Crystal record: Na3PdNiO4 (Cmcm)

The starting structure is that of K3Pd2O4 (Cmcm), with the Pd on one of its sites replaced by Ni, and K replaced by Na.

VASP relaxed the atoms and the lattice in PBE+U, with PBE PAW potentials (O, Na_pv, Ni_pv, Pd), a 520 eV cutoff, Gaussian smearing of 0.05 eV, U = 6.2 eV on Ni d and 5×5×2 k-points along the computed cell's own vectors. r2SCAN was run once at that geometry, with no U, from the same starting spins. The spins are collinear and spin–orbit coupling is left out, so no moment has an orbital part. An atom's moment is the part within a sphere round it, so the atoms' moments needn't add up to the cell's. In a test, such moments on V to Ni lay typically 0.2 to 0.4 μB from measured ordered moments. In a test, a search of spin orders like the one below ended with antiparallel spins for three in four known antiferromagnets, and with parallel ones for seven in eight ferromagnets.

Computing times, on virtual CPUs of a shared Intel Xeon server
Method | k-points | Work | Runs | Total CPU time
PBE+U (VASP) | 5×5×2 | 1 cell of 18 atoms, relaxed | 6 | 3.7 h
r2SCAN (VASP) | 5×5×2 | 1 cell of 18 atoms, fixed geometry | 1 | 54 min
A total includes any relaxation, mostly from another method's geometry, and further runs for band edges, spin states, other properties or references, whose cells and meshes can differ.

The PBE+U formation energy is against the pure elements, each relaxed by the same method but with no U on Ni. It includes the fitted corrections of Wang et al. (2021) that the Materials Project uses: −0.687 eV for each O and −2.541 eV for each Ni. In a test on known compounds, such values lay typically 0.05 eV per atom from measured enthalpies, and over 0.18 in one case of ten. It doesn't show whether the crystal is stable against other compounds.

Property | Method and value
Net spin moment of the 18-atom cell | PBE+U gives 2.00 μB, r2SCAN gives 2.00 μB
Formation energy | PBE+U gives −1.332 eV/atom
Volume | PBE+U gives 13.98 Å³ per atom

In PBE+U the state given has parallel spins, and a gap at the computed k-points. Its spins started with sizes of 3 μB on Ni. The crystal was first relaxed from a start with parallel spins, and one other pattern of signs was then tried at that geometry. The first state is the one given. The other had antiparallel spins that cancel, and lay within 1 meV per atom of Ni of it, above or below. So small a difference leaves the true order open. The relaxation kept the symmetry of the atoms and their starting spins. Any distortions of under 0.02 Å were then averaged out.

The crystal is orthorhombic (Cmcm). Its 18-atom cell in fractional coordinates:
a, b, c = 4.95, 4.95, 10.909 Å; α, β, γ = 90°, 90°, 109.71°
O 0.1368 0.3111 0.8953
O 0.6889 0.8632 0.8953
O 0.3111 0.1368 0.1047
O 0.6889 0.8632 0.6047
O 0.8632 0.6889 0.1047
O 0.3111 0.1368 0.3953
O 0.1368 0.3111 0.6047
O 0.8632 0.6889 0.3953
Na 0.3542 0.6458 0.0647
Na 0.6458 0.3542 0.5647
Na 0.3179 0.6821 0.75
Na 0.6458 0.3542 0.9353
Na 0.6821 0.3179 0.25
Na 0.3542 0.6458 0.4353
Ni 0 0 0.5
Ni 0 0 0
Pd 0.0814 0.9186 0.25
Pd 0.9186 0.0814 0.75

Spin moments in μB, in the same order of atoms:
PBE+U: −0.01 −0.01 −0.01 −0.01 −0.01 −0.01 −0.01 −0.01 0.00 0.00 0.00 0.00 0.00 0.00 1.06 1.06 −0.01 −0.01
r2SCAN: 0.06 0.06 0.06 0.06 0.06 0.06 0.06 0.06 0.00 0.00 0.00 0.00 0.00 0.00 0.61 0.61 0.10 0.10